Relaxed structures: Pb8STe7

In Pb8STe7, one Pb atom in 16 (site 2 of 4) was replaced by In, Sn or Sb. All runs used one cell of 32 atoms, in which the atoms and the lattice relaxed.

Pb8STe7 (P-1), relaxed in r2SCAN:
{"group": "P-1", "cell": {"a": 4.573, "b": 7.914, "c": 15.824, "alpha": 99.55, "beta": 90.01, "gamma": 106.77}, "sites": [["Pb", "2i", 0.1125, 0.2258, 0.4434], ["Pb", "2i", 0.1271, 0.254, 0.9385], ["Pb", "2i", 0.3761, 0.7519, 0.8098], ["Pb", "2i", 0.3767, 0.7537, 0.3254], ["S", "1f", 0.5, 0, 0.5], ["Te", "1d", 0.5, 0, 0], ["Te", "2i", 0.0053, 0.0105, 0.7478], ["Te", "2i", 0.2511, 0.5023, 0.131], ["Te", "2i", 0.2588, 0.5174, 0.6204]]}

Pb8STe7 (P-1), relaxed in r2SCAN+rVV10:
{"group": "P-1", "cell": {"a": 4.543, "b": 7.86, "c": 15.712, "alpha": 99.53, "beta": 90.0, "gamma": 106.77}, "sites": [["Pb", "2i", 0.112, 0.2247, 0.4436], ["Pb", "2i", 0.1274, 0.2547, 0.9387], ["Pb", "2i", 0.3761, 0.7524, 0.3256], ["Pb", "2i", 0.3767, 0.7532, 0.8098], ["S", "1f", 0.5, 0, 0.5], ["Te", "1d", 0.5, 0, 0], ["Te", "2i", 0.0057, 0.0113, 0.7479], ["Te", "2i", 0.251, 0.5022, 0.1312], ["Te", "2i", 0.2593, 0.5184, 0.6202]]}

Pb8STe7 (P-1), relaxed in HISS:
{"group": "P-1", "cell": {"a": 4.549, "b": 7.875, "c": 15.739, "alpha": 99.55, "beta": 90.01, "gamma": 106.78}, "sites": [["Pb", "2i", 0.1137, 0.2272, 0.4431], ["Pb", "2i", 0.1266, 0.2534, 0.9384], ["Pb", "2i", 0.3751, 0.7504, 0.8099], ["Pb", "2i", 0.3778, 0.7557, 0.3254], ["S", "1f", 0.5, 0, 0.5], ["Te", "1d", 0.5, 0, 0], ["Te", "2i", 0.0051, 0.0102, 0.7479], ["Te", "2i", 0.2512, 0.5024, 0.1308], ["Te", "2i", 0.2584, 0.5168, 0.6205]]}

In substituting for Pb (site 2 of 4) in Pb8STe7 (P-1), 1 in 16, relaxed in r2SCAN:
32
Lattice="-7.56 2.2779 -0.0015 -0.0004 9.1101 0.0042 2.7436 4.5477 -15.5362" pbc="T T T"
Te -4.801 9.085 -15.454
Te 2.723 11.415 -15.526
Pb 0.648 9.094 -14.575
Pb 0.563 13.652 -14.531
Te -1.431 6.896 -13.49
Te -1.418 11.331 -13.482
In -3.471 9.104 -12.582
Pb -3.465 13.656 -12.579
Te 2.014 4.619 -11.644
Te 2.027 9.047 -11.63
Pb -0.004 6.825 -10.486
Pb 0.062 11.379 -10.512
Te -2.214 9.149 -9.715
Te -2.183 4.528 -9.646
Pb -4.309 6.816 -8.651
Pb -4.29 11.344 -8.647
S -6.17 4.617 -7.784
S -6.177 9.096 -7.768
Pb -0.463 4.51 -6.901
Pb -0.52 9.074 -6.916
Te -2.597 6.854 -5.91
Te -2.596 11.379 -5.873
Pb -4.814 4.547 -5.063
Pb -4.807 9.098 -5.052
Te -6.795 6.832 -3.908
Te -6.794 11.407 -3.943
Pb -1.353 2.269 -2.911
Pb -1.367 6.835 -2.948
Te -3.436 4.571 -2.032
Te -3.447 9.111 -2.013
Pb -5.494 2.279 -0.963
Pb -5.508 6.821 -0.942

In substituting for Pb (site 2 of 4) in Pb8STe7 (P-1), 1 in 16, relaxed in PBEsol:
32
Lattice="-7.4574 2.2446 0.0006 -0.0002 8.9777 0.0062 2.7096 4.4782 -15.3214" pbc="T T T"
Te 2.687 11.243 -15.311
Te -4.735 8.938 -15.237
Pb 0.639 8.963 -14.381
Pb 0.547 13.457 -14.333
Te -1.41 6.788 -13.294
Te -1.397 11.154 -13.283
In -3.434 8.971 -12.402
Pb -3.433 13.458 -12.399
Te 1.979 4.542 -11.491
Te 1.99 8.906 -11.475
Pb 0.054 11.216 -10.359
Pb -0.029 6.73 -10.327
Te -2.196 9.003 -9.576
Te -2.166 4.453 -9.505
Pb -4.253 6.742 -8.532
Pb -4.264 11.207 -8.51
S -6.083 4.499 -7.68
S -6.095 8.955 -7.659
Pb -0.452 4.471 -6.799
Pb -0.476 8.972 -6.833
Te -2.544 6.737 -5.834
Te -2.545 11.205 -5.793
Pb -4.717 4.488 -4.996
Pb -4.726 8.97 -4.977
Te -6.692 11.232 -3.881
Te -6.693 6.721 -3.846
Pb -1.32 2.239 -2.864
Pb -1.323 6.74 -2.911
Te -3.392 4.5 -2.016
Te -3.402 8.966 -1.999
Pb -5.404 2.25 -0.945
Pb -5.431 6.727 -0.91

In substituting for Pb (site 2 of 4) in Pb8STe7 (P-1), 1 in 16, relaxed in r2SCAN+rVV10:
32
Lattice="-7.5099 2.2621 -0.0017 -0.0006 9.046 0.0049 2.7244 4.5145 -15.4283" pbc="T T T"
Te 2.701 11.33 -15.419
Te -4.772 9.013 -15.345
Pb 0.64 9.032 -14.474
Pb 0.553 13.56 -14.431
Te -1.427 6.844 -13.393
Te -1.413 11.243 -13.384
In -3.455 9.041 -12.491
Pb -3.455 13.563 -12.489
Te 1.995 4.581 -11.569
Te 2.007 8.974 -11.554
Pb -0.02 6.783 -10.404
Pb 0.054 11.301 -10.438
Te -2.178 4.488 -9.578
Te -2.209 9.074 -9.648
Pb -4.284 6.784 -8.593
Pb -4.278 11.289 -8.577
S -6.127 4.549 -7.736
S -6.143 9.019 -7.716
Pb -0.494 9.033 -6.877
Pb -0.46 4.504 -6.849
Te -2.571 6.794 -5.874
Te -2.572 11.291 -5.834
Pb -4.76 4.52 -5.026
Pb -4.764 9.041 -5.008
Te -6.745 6.775 -3.881
Te -6.745 11.319 -3.917
Pb -1.334 2.257 -2.885
Pb -1.343 6.79 -2.93
Te -3.415 4.535 -2.026
Te -3.426 9.039 -2.009
Pb -5.451 2.267 -0.952
Pb -5.47 6.777 -0.927

In substituting for Pb (site 2 of 4) in Pb8STe7 (P-1), 1 in 16, relaxed in HSE06:
32
Lattice="-7.5446 2.2726 -0.0016 0.0023 9.0978 0.0017 2.7407 4.5467 -15.4858" pbc="T T T"
Te 2.723 11.406 -15.476
Te -4.782 9.09 -15.394
Pb 0.652 9.088 -14.525
Pb 0.582 13.635 -14.49
Te -1.42 6.89 -13.445
Te -1.406 11.334 -13.434
In -3.456 9.09 -12.549
Pb -3.452 13.635 -12.539
Te 2.019 4.618 -11.609
Te 2.031 9.051 -11.598
Pb -0.003 6.803 -10.465
Pb 0.055 11.365 -10.496
Te -2.203 9.141 -9.698
Te -2.172 4.537 -9.613
Pb -4.307 6.783 -8.624
Pb -4.273 11.295 -8.629
S -6.158 4.632 -7.75
S -6.152 9.106 -7.743
Pb -0.468 4.479 -6.878
Pb -0.529 9.044 -6.894
Te -2.597 6.853 -5.887
Te -2.584 11.373 -5.851
Pb -4.811 4.536 -5.043
Pb -4.8 9.078 -5.042
Te -6.779 6.833 -3.888
Te -6.785 11.398 -3.928
Pb -1.347 2.262 -2.898
Pb -1.368 6.823 -2.936
Te -3.433 4.569 -2.026
Te -3.438 9.111 -2.008
Pb -5.486 2.272 -0.957
Pb -5.483 6.812 -0.946

Sn substituting for Pb (site 2 of 4) in Pb8STe7 (P-1), 1 in 16, relaxed in r2SCAN (doubtful: the cells may differ in a second way, such as a distortion that only some of them made, so their differences needn't come from the stated change):
32
Lattice="-7.5928 2.3117 -0.0323 -0.026 9.1605 -0.0254 2.6923 4.6156 -15.5825" pbc="T T T"
Te 2.647 6.931 -15.582
Pb 0.61 9.178 -14.584
Pb 0.58 13.759 -14.589
Te -1.532 6.989 -13.605
Te -1.528 11.494 -13.619
Pb -3.532 13.759 -12.653
Sn -3.489 9.177 -12.632
Te 1.94 4.676 -11.693
Te 1.918 9.205 -11.695
Pb 0.001 6.877 -10.463
Pb 0.009 11.453 -10.508
Te -2.307 9.231 -9.793
Te -2.279 4.643 -9.719
Pb -4.328 6.79 -8.7
Pb -4.341 11.377 -8.709
S 1.288 2.396 -7.879
S 1.263 6.978 -7.881
Pb -0.489 4.489 -6.922
Pb -0.504 9.074 -6.947
Te -2.692 6.945 -5.966
Te -2.705 11.517 -5.967
Pb -4.772 4.573 -4.993
Pb -4.787 9.156 -4.99
Te -6.887 6.936 -4.002
Te -6.905 11.521 -4.035
Pb -1.356 6.863 -2.973
Pb -1.334 2.281 -2.933
Te -3.503 4.635 -2.082
Te -3.517 9.212 -2.088
Pb -5.503 2.301 -0.956
Pb -5.515 6.865 -0.967
Te -0.076 6.919 -0.041

Sn substituting for Pb (site 2 of 4) in Pb8STe7 (P-1), 1 in 16, relaxed in PBEsol:
32
Lattice="-7.4583 2.2539 -0.0043 -0.0031 9.0052 -0.0002 2.7016 4.502 -15.335" pbc="T T T"
Te -4.753 8.997 -15.286
Te 2.681 11.266 -15.331
Pb 0.628 9.004 -14.398
Pb 0.595 13.511 -14.382
Te -1.404 6.79 -13.306
Te -1.401 11.222 -13.303
Sn -3.435 9.009 -12.415
Pb -3.442 13.51 -12.42
Te 1.961 4.536 -11.493
Te 1.964 8.971 -11.488
Pb 0.001 11.258 -10.358
Pb -0.027 6.755 -10.338
Te -2.203 9.017 -9.564
Te -2.183 4.492 -9.515
Pb -4.277 6.763 -8.542
Pb -4.275 11.256 -8.532
S -6.101 4.509 -7.681
S -6.103 9 -7.675
Pb -0.459 4.497 -6.808
Pb -0.476 9.01 -6.825
Te -2.558 6.757 -5.839
Te -2.555 11.253 -5.817
Pb -4.723 4.505 -5.003
Pb -4.725 9.005 -4.999
Te -6.694 6.753 -3.861
Te -6.7 11.26 -3.88
Pb -1.312 2.249 -2.889
Pb -1.326 6.756 -2.92
Te -3.401 4.504 -2.022
Te -3.404 9.004 -2.016
Pb -5.4 2.256 -0.937
Pb -5.403 6.753 -0.928

Sn substituting for Pb (site 2 of 4) in Pb8STe7 (P-1), 1 in 16, relaxed in r2SCAN+rVV10:
32
Lattice="-7.5177 2.2694 -0.0074 -0.0018 9.0716 0.0004 2.7172 4.5345 -15.4459" pbc="T T T"
Te 2.708 6.794 -15.405
Pb 0.635 9.067 -14.486
Pb 0.61 13.611 -14.472
Te -1.431 6.84 -13.42
Te -1.427 11.305 -13.416
Sn -3.444 9.075 -12.504
Pb -3.462 13.606 -12.51
Te 1.967 4.567 -11.574
Te 1.971 9.041 -11.569
Pb -0.006 6.802 -10.399
Pb 0.019 11.338 -10.42
Te -2.208 4.529 -9.593
Te -2.23 9.082 -9.645
Pb -4.292 6.803 -8.605
Pb -4.292 11.332 -8.596
S 1.347 6.804 -7.741
S 1.346 11.347 -7.747
Pb -0.465 4.526 -6.856
Pb -0.475 9.07 -6.871
Te -2.593 6.808 -5.884
Te -2.59 11.337 -5.866
Pb -4.752 4.536 -5.016
Pb -4.754 9.07 -5.009
Te -6.76 6.803 -3.904
Te -6.767 11.344 -3.924
Pb -1.325 2.265 -2.909
Pb -1.338 6.804 -2.938
Te -3.434 4.538 -2.036
Te -3.437 9.072 -2.031
Pb -5.446 2.272 -0.944
Pb -5.448 6.802 -0.938
Te -0.029 6.814 -0.002

Sn substituting for Pb (site 2 of 4) in Pb8STe7 (P-1), 1 in 16, relaxed in HSE06 (doubtful: the cells may differ in a second way, such as a distortion that only some of them made, so their differences needn't come from the stated change):
32
Lattice="-7.5678 2.3038 -0.0313 -0.021 9.1453 -0.0309 2.6913 4.6189 -15.5711" pbc="T T T"
Pb 0.607 9.172 -14.566
Pb 0.581 13.743 -14.574
Te -1.51 6.984 -13.605
Te -1.504 11.488 -13.623
Sn -3.479 9.167 -12.621
Pb -3.513 13.742 -12.645
Te 1.954 4.682 -11.695
Te 1.933 9.199 -11.702
Pb 0.007 6.874 -10.45
Pb 0.016 11.442 -10.495
Te -2.282 9.227 -9.797
Te -2.253 4.644 -9.72
Pb -4.316 6.776 -8.691
Pb -4.326 11.356 -8.704
S 1.29 2.41 -7.892
S 1.272 6.983 -7.899
Pb -0.495 4.476 -6.91
Pb -0.51 9.055 -6.934
Te -2.673 6.929 -5.97
Te -2.683 11.497 -5.976
Pb -4.758 4.563 -4.965
Pb -4.766 9.135 -4.971
Te -6.853 6.924 -4.003
Te -6.868 11.496 -4.037
Pb -1.36 6.854 -2.966
Pb -1.333 2.277 -2.928
Te -3.484 4.624 -2.088
Te -3.495 9.199 -2.096
Pb -5.502 6.851 -0.959
Pb -5.497 2.296 -0.941
Te -0.066 6.905 -0.052
Te -0.041 2.316 -0.011

Sn substituting for Pb (site 2 of 4) in Pb8STe7 (P-1), 1 in 16, relaxed in HISS (doubtful: the cells may differ in a second way, such as a distortion that only some of them made, so their differences needn't come from the stated change):
32
Lattice="-7.5407 2.3201 -0.047 -0.0329 9.17 -0.069 2.662 4.6927 -15.5614" pbc="T T T"
Pb 0.591 9.231 -14.556
Pb 0.557 13.805 -14.59
Te -1.509 11.614 -13.673
Te -1.524 7.091 -13.628
Pb -3.515 13.808 -12.668
Sn -3.482 9.206 -12.618
Te 1.948 4.779 -11.703
Te 1.904 9.312 -11.725
Pb -0.009 6.931 -10.46
Pb -0.017 11.503 -10.525
Te -2.277 9.332 -9.834
Te -2.245 4.742 -9.737
Pb -4.33 6.79 -8.697
Pb -4.342 11.393 -8.734
S 1.272 2.493 -7.918
S 1.249 7.089 -7.943
Pb -0.528 4.466 -6.902
Pb -0.546 9.06 -6.943
Te -2.685 6.994 -5.995
Te -2.704 11.576 -6.026
Pb -4.764 9.159 -4.969
Pb -4.745 4.574 -4.945
Te -6.862 11.574 -4.096
Te -6.84 6.988 -4.043
Pb -1.362 6.855 -2.981
Pb -1.336 2.267 -2.919
Te -3.474 4.674 -2.114
Te -3.489 9.259 -2.14
Pb -5.496 6.85 -0.98
Pb -5.484 2.288 -0.95
Te -0.069 6.952 -0.091
Te -0.038 2.349 -0.043

Sb substituting for Pb (site 2 of 4) in Pb8STe7 (P-1), 1 in 16, relaxed in r2SCAN (doubtful: the cells may differ in a second way, such as a distortion that only some of them made, so their differences needn't come from the stated change):
32
Lattice="-7.5795 2.3004 -0.0507 -0.0205 9.1331 -0.0347 2.6587 4.6194 -15.5839" pbc="T T T"
Te 2.603 6.909 -15.567
Te 2.587 11.52 -15.602
Pb 0.563 13.72 -14.689
Pb 0.565 9.179 -14.633
Te -1.572 11.419 -13.588
Te -1.589 7.042 -13.529
Sb -3.541 9.13 -12.683
Pb -3.57 13.72 -12.668
Te -5.583 7.041 -11.77
Te 1.948 9.142 -11.709
Pb -0.054 6.891 -10.485
Pb -0.059 11.403 -10.526
Te -2.224 9.234 -9.774
Te -2.239 4.622 -9.715
Pb -4.394 6.792 -8.712
Pb -4.368 11.394 -8.718
S -6.235 4.702 -7.899
S -6.256 9.226 -7.863
Pb -0.572 9.07 -6.97
Pb -0.514 4.524 -6.925
Te -2.672 6.907 -5.969
Te -2.688 11.466 -5.97
Pb -4.815 4.563 -5.072
Pb -4.848 9.15 -5.121
Te -6.866 6.903 -3.995
Te -6.864 11.476 -4.016
Pb -1.375 6.851 -3.009
Pb -1.347 2.283 -2.941
Te -3.49 4.613 -2.081
Te -3.509 9.168 -2.078
Pb -5.505 2.295 -1.03
Pb -5.488 6.844 -1.018

Sb substituting for Pb (site 2 of 4) in Pb8STe7 (P-1), 1 in 16, relaxed in PBEsol:
32
Lattice="-7.5184 2.2709 -0.0666 -0.0342 8.9703 -0.0524 2.6036 4.5642 -15.2751" pbc="T T T"
Te -4.937 9.058 -15.271
Te 2.541 11.316 -15.303
Pb 0.502 9.052 -14.404
Pb 0.458 13.542 -14.401
Te -1.563 6.891 -13.271
Te -1.596 11.217 -13.309
Pb -3.603 13.542 -12.459
Sb -3.586 9.055 -12.431
Te 1.929 4.628 -11.464
Te 1.895 8.959 -11.495
Pb -0.12 11.26 -10.351
Pb -0.13 6.799 -10.3
Te -2.3 9.053 -9.626
Te -2.252 4.53 -9.515
Pb -4.389 6.781 -8.553
Pb -4.413 11.282 -8.578
S -6.242 13.521 -7.788
S -6.205 9.043 -7.715
Pb -0.541 9.004 -6.855
Pb -0.525 4.525 -6.805
Te -2.633 6.776 -5.876
Te -2.653 11.251 -5.879
Pb -4.819 9.018 -5.069
Pb -4.78 4.528 -5.042
Te -6.802 11.266 -3.973
Te -6.793 6.771 -3.928
Pb -1.364 6.751 -2.966
Pb -1.351 2.265 -2.916
Te -3.456 4.512 -2.059
Te -3.467 8.991 -2.056
Pb -5.444 2.265 -0.999
Pb -5.476 6.756 -1.018

Sb substituting for Pb (site 2 of 4) in Pb8STe7 (P-1), 1 in 16, relaxed in r2SCAN+rVV10:
32
Lattice="-7.5462 2.2806 -0.0591 -0.0237 9.0437 -0.0401 2.6298 4.583 -15.4261" pbc="T T T"
Te 2.588 6.831 -15.387
Te 2.569 11.391 -15.441
Pb 0.526 9.103 -14.524
Pb 0.512 13.633 -14.542
Te -1.568 6.936 -13.394
Te -1.583 11.288 -13.428
Pb -3.588 13.626 -12.562
Sb -3.568 9.095 -12.548
Te 1.956 4.657 -11.58
Te 1.933 9.021 -11.596
Pb -0.1 6.842 -10.398
Pb -0.106 11.326 -10.443
Te -2.263 9.116 -9.698
Te -2.239 4.551 -9.611
Pb -4.403 6.808 -8.626
Pb -4.391 11.355 -8.648
S -6.202 4.596 -7.799
S -6.213 9.085 -7.779
Pb -0.522 4.548 -6.862
Pb -0.561 9.061 -6.911
Te -2.635 6.823 -5.918
Te -2.658 11.332 -5.919
Pb -4.803 4.547 -5.072
Pb -4.833 9.083 -5.104
Te -6.818 6.816 -3.956
Te -6.82 11.346 -3.995
Pb -1.369 6.8 -2.984
Pb -1.347 2.276 -2.928
Te -3.465 4.546 -2.062
Te -3.48 9.062 -2.061
Pb -5.474 2.279 -1.013
Pb -5.478 6.799 -1.023

Sb substituting for Pb (site 2 of 4) in Pb8STe7 (P-1), 1 in 16, relaxed in HSE06 (doubtful: the cells may differ in a second way, such as a distortion that only some of them made, so their differences needn't come from the stated change):
32
Lattice="-7.5526 2.2733 -0.0306 0.0158 9.1461 0.027 2.6794 4.5319 -15.4131" pbc="T T T"
Te 2.64 11.444 -15.386
Te -4.873 9.099 -15.322
Pb 0.605 9.098 -14.455
Pb 0.613 13.622 -14.438
Te -1.562 6.958 -13.367
Te -1.483 11.357 -13.343
Sb -3.464 9.062 -12.486
Pb -3.506 13.65 -12.454
Te 1.97 4.636 -11.576
Te 1.984 9.076 -11.53
Pb 0.003 11.387 -10.429
Pb -0.004 6.821 -10.329
Te -2.265 9.165 -9.71
Te -2.221 4.546 -9.578
Pb -4.327 6.736 -8.602
Pb -4.319 11.352 -8.581
S -6.183 4.625 -7.743
S 1.321 6.896 -7.71
Pb -0.476 4.465 -6.837
Pb -0.484 9.036 -6.843
Te -2.632 6.876 -5.88
Te -2.619 11.431 -5.818
Pb -4.795 4.527 -5.047
Pb -4.772 9.097 -4.989
Te -6.815 6.86 -3.888
Te -6.819 11.444 -3.939
Pb -1.347 2.252 -2.915
Pb -1.35 6.831 -2.936
Te -3.457 4.591 -2.015
Te -3.469 9.157 -2.003
Pb -5.477 2.272 -0.982
Pb -5.462 6.809 -0.962
